Crystal record: W3Ta3C2N4 (P3m1)

This crystal was derived from W3Mo3C2N4 (P3m1; itself made from MoN by substitution) by replacing Mo by Ta.

VASP relaxed the cell in PBE, with PBE PAW potentials (C, N, Ta_pv, W_sv), a 520 eV cutoff, Gaussian smearing of 0.1 eV. A copy was also relaxed with the machine-learned potential PET-OMat-S.

Computing times, on virtual CPUs of a shared server
Method | k-points | One run
PBE (VASP) | 12×12×2 | not given
r2SCAN (GPAW) | 12×12×2 | 5.3 min on 8 CPUs
PET-OMat-S | n/a | under 1 s on 1 CPU
One run is the wall time to compute the 12-atom cell from scratch, at fixed geometry with those k-points, plus any analysis of its bands, orbitals and charges, which differs between methods.

A machine-learned potential finds that this structure, once disturbed, distorts and gains at least 7 meV per atom. The density of states is a broadened average over interpolated bands, and can be 20% or more from the value at the Fermi level itself. The formation energy's elemental references include diamond-cubic C.

The crystal is trigonal (P3m1). Its primitive cell in extended XYZ format, in Å:
12
Lattice="1.4641 2.5359 0 1.4641 -2.5359 0 0 0 -17.4475" pbc="T T T"
C 0 0 -1.424
C 0 0 -7.358
N 1.464 0.845 -4.382
N 1.464 0.845 -10.235
N 0 0 -13.074
N 1.464 0.845 -15.909
Ta 1.464 -0.845 -17.431
Ta 1.464 -0.845 -2.887
Ta 1.464 -0.845 -5.849
W 1.464 -0.845 -8.734
W 1.464 -0.845 -11.636
W 1.464 -0.845 -14.492

Method | Formation energy (eV/atom) | Volume per atom (Å³) | Bulk modulus (GPa) | Density of states within 0.4 eV of E_F (states/eV per atom)
PBE | −0.380 | 10.80 | n/a | 0.35
PET-OMat-S | −0.409 | 10.78 | 337 | n/a

It has no band gap in PBE, and the states at the Fermi level are mainly W d and Ta d.

At 0 K, PET-OMat-S finds it unstable, with imaginary vibration in a supercell of 48 atoms (down to 109i cm⁻¹).